Relaxed structures: B7N4P3

In B7N4P3, every P atom was replaced by As or Sb. Each began in the structure of B7N4P3, and the atoms and the lattice relaxed within its symmetry.

B7N4P3 (I-4m2), relaxed in r2SCAN+rVV10 (VASP):
{"group": "I-4m2", "cell": {"a": 2.849, "c": 28.021}, "sites": [["B", "2b", 0, 0, 0.5], ["B", "4e", 0, 0, 0.0609], ["B", "4e", 0, 0, 0.2077], ["B", "4e", 0, 0, 0.378], ["N", "4f", 0, 0.5, 0.0911], ["N", "4f", 0, 0.5, 0.5305], ["P", "2c", 0, 0.5, 0.25], ["P", "4f", 0, 0.5, 0.6655]]}

B7N4P3 (I-4m2), relaxed in SCAN+rVV10 (VASP):
{"group": "I-4m2", "cell": {"a": 2.844, "c": 27.991}, "sites": [["B", "2b", 0, 0, 0.5], ["B", "4e", 0, 0, 0.061], ["B", "4e", 0, 0, 0.2077], ["B", "4e", 0, 0, 0.3779], ["N", "4f", 0, 0.5, 0.0912], ["N", "4f", 0, 0.5, 0.5305], ["P", "2c", 0, 0.5, 0.25], ["P", "4f", 0, 0.5, 0.6655]]}

B7N4As3 (I-4m2), relaxed in PBEsol (our DFT code):
{"group": "I-4m2", "cell": {"a": 2.919, "c": 28.817}, "sites": [["As", "2c", 0, 0.5, 0.25], ["As", "4f", 0, 0.5, 0.6616], ["B", "2b", 0, 0, 0.5], ["B", "4e", 0, 0, 0.0579], ["B", "4e", 0, 0, 0.2057], ["B", "4e", 0, 0, 0.3843], ["N", "4f", 0, 0.5, 0.0868], ["N", "4f", 0, 0.5, 0.529]]}

B7N4As3 (I-4m2), relaxed in r2SCAN+rVV10 (VASP):
{"group": "I-4m2", "cell": {"a": 2.933, "c": 28.836}, "sites": [["As", "2c", 0, 0.5, 0.25], ["As", "4f", 0, 0.5, 0.6619], ["B", "2b", 0, 0, 0.5], ["B", "4e", 0, 0, 0.0581], ["B", "4e", 0, 0, 0.2058], ["B", "4e", 0, 0, 0.3836], ["N", "4f", 0, 0.5, 0.0869], ["N", "4f", 0, 0.5, 0.5291]]}

B7N4As3 (I-4m2), relaxed in SCAN+rVV10 (VASP):
{"group": "I-4m2", "cell": {"a": 2.928, "c": 28.841}, "sites": [["As", "2c", 0, 0.5, 0.25], ["As", "4f", 0, 0.5, 0.6618], ["B", "2b", 0, 0, 0.5], ["B", "4e", 0, 0, 0.0581], ["B", "4e", 0, 0, 0.2058], ["B", "4e", 0, 0, 0.3836], ["N", "4f", 0, 0.5, 0.087], ["N", "4f", 0, 0.5, 0.5291]]}

B7N4Sb3 (I-4m2), unstable to distortion according to a learned potential, relaxed in PBEsol (our DFT code):
{"group": "I-4m2", "cell": {"a": 2.712, "c": 41.064}, "sites": [["B", "2b", 0, 0, 0.5], ["B", "4e", 0, 0, 0.0426], ["B", "4e", 0, 0, 0.2], ["B", "4e", 0, 0, 0.4157], ["N", "4f", 0, 0.5, 0.0641], ["N", "4f", 0, 0.5, 0.5213], ["Sb", "2c", 0, 0.5, 0.25], ["Sb", "4f", 0, 0.5, 0.634]]}

B7N4Sb3 (I-4m2), unstable to distortion according to a learned potential, relaxed in SCAN+rVV10 (VASP):
{"group": "I-4m2", "cell": {"a": 2.722, "c": 41.637}, "sites": [["B", "2a", 0, 0, 0], ["B", "4e", 0, 0, 0.0833], ["B", "4e", 0, 0, 0.2999], ["B", "4e", 0, 0, 0.458], ["N", "4f", 0, 0.5, 0.021], ["N", "4f", 0, 0.5, 0.5632], ["Sb", "2d", 0, 0.5, 0.75], ["Sb", "4f", 0, 0.5, 0.1321]]}

B7N4As3 (I-4m2), held on the lattice of B7N4P3, relaxed in r2SCAN (our DFT code):
{"group": "I-4m2", "cell": {"a": 2.851, "c": 28.063}, "sites": [["As", "2d", 0, 0.5, 0.75], ["As", "4f", 0, 0.5, 0.1616], ["B", "2a", 0, 0, 0], ["B", "4e", 0, 0, 0.1157], ["B", "4e", 0, 0, 0.2943], ["B", "4e", 0, 0, 0.4421], ["N", "4f", 0, 0.5, 0.029], ["N", "4f", 0, 0.5, 0.5867]]}

B7N4As3 (I-4m2), held on the lattice of B7N4P3, relaxed in PBEsol (our DFT code):
{"group": "I-4m2", "cell": {"a": 2.84, "c": 28.041}, "sites": [["As", "2c", 0, 0.5, 0.25], ["As", "4f", 0, 0.5, 0.6611], ["B", "2b", 0, 0, 0.5], ["B", "4e", 0, 0, 0.0576], ["B", "4e", 0, 0, 0.2054], ["B", "4e", 0, 0, 0.3852], ["N", "4f", 0, 0.5, 0.0864], ["N", "4f", 0, 0.5, 0.5289]]}

B7N4As3 (I-4m2), held on the lattice of B7N4P3, relaxed in SCAN+rVV10 (VASP):
{"group": "I-4m2", "cell": {"a": 2.844, "c": 27.991}, "sites": [["As", "2c", 0, 0.5, 0.25], ["As", "4f", 0, 0.5, 0.6613], ["B", "2b", 0, 0, 0.5], ["B", "4e", 0, 0, 0.0578], ["B", "4e", 0, 0, 0.2055], ["B", "4e", 0, 0, 0.3847], ["N", "4f", 0, 0.5, 0.0865], ["N", "4f", 0, 0.5, 0.5289]]}
